Relaxed structures: ZrTaC2

In ZrTaC2, one Ta atom in 7 was replaced by Ti or Hf. All runs used one cell of 28 atoms, in which the atoms and the lattice relaxed.

Ti substituting for Ta in ZrTaC2 (R-3m), 1 in 7, relaxed in PBEsol (VASP):
{"group": "R-3", "cell": {"a": 8.482, "c": 15.787}, "sites": [["C", "6c", 0, 0, 0.2456], ["C", "18f", 0.0475, 0.2375, 0.4216], ["C", "18f", 0.0476, 0.2382, 0.9123], ["Ta", "18f", 0.0487, 0.2397, 0.1669], ["Ti", "3b", 0, 0, 0.5], ["Zr", "3a", 0, 0, 0], ["Zr", "18f", 0.048, 0.2374, 0.666]]}

Hf substituting for Ta in ZrTaC2 (R-3m), 1 in 7, relaxed in PBEsol (VASP):
{"group": "R-3", "cell": {"a": 8.518, "c": 15.848}, "sites": [["C", "6c", 0, 0, 0.2545], ["C", "18f", 0.0475, 0.8098, 0.4123], ["C", "18f", 0.049, 0.8066, 0.9204], ["Hf", "3a", 0, 0, 0], ["Ta", "18f", 0.0473, 0.8096, 0.6669], ["Zr", "3b", 0, 0, 0.5], ["Zr", "18f", 0.049, 0.8109, 0.1664]]}
